Crystal record: AuCo4NiSn2 (Amm2)

This crystal was modelled from AuCu4NiSn2 (Amm2; itself made from Cu3Sn by substitution) by replacing Cu by Co.

The geometry is from PBEsol (VASP, 500 eV cutoff) under symmetry constraints. Single-point runs followed with r2SCAN (VASP) and EV93 (VASP). Values from the machine-learned potential SevenNet-0 follow a separate relaxation.

Computing times, on virtual CPUs of a shared AMD EPYC server
Method | k-points | One run
PBEsol (VASP) | 9×8×8 | 2.9 min on 12 CPUs
EV93 (VASP) | 9×8×8 | 4.7 min on 6 CPUs
r2SCAN (VASP) | 9×8×8 | 14 min on 16 CPUs
SevenNet-0 | n/a | under 1 s on 1 CPU
One run is the wall time to compute the 8-atom cell from scratch, at fixed geometry with those k-points, plus any analysis of its bands, orbitals and charges, which differs between methods.

EV93 is Engel and Vosko's GGA, whose exchange was fitted to atoms' potentials and not to energies. The density of states is a broadened average over interpolated bands, and can be 20% or more from the value at the Fermi level itself. The spins were started parallel, and another order may lie lower.

Property | Method and value
Formation energy (eV/atom) | PBEsol gives 0.060, SevenNet-0 gives 0.080
Spin moment per atom (μB) | PBEsol gives 0.42, r2SCAN gives 0.67, EV93 gives 0.53
Volume per atom (Å³) | PBEsol gives 13.31, SevenNet-0 gives 14.26
Bulk modulus (GPa) | SevenNet-0 gives 120
Density of states at E_F (states/eV per atom) | PBEsol gives 0.97, r2SCAN gives 0.76, EV93 gives 0.91

It has no band gap in PBEsol, and the states at the Fermi level are mainly Co d.

At 0 K, SevenNet-0 finds no imaginary vibration in a supercell of 64 atoms. In PBEsol it is unstable against its elements.

{"space_group": "Amm2 (No. 38)", "abc_angstrom": [4.253, 5.519, 9.069], "angles": [90, 90, 90], "sites": [["Ni", "2b", 0.5, 0, 0.1548], ["Co", "4e", 0.5, 0.2527, 0.4198], ["Co", "4d", 0, 0.2416, 0.0851], ["Sn", "2b", 0.5, 0, 0.6546], ["Sn", "2a", 0, 0, 0.3346], ["Au", "2a", 0, 0, 0.8461]]}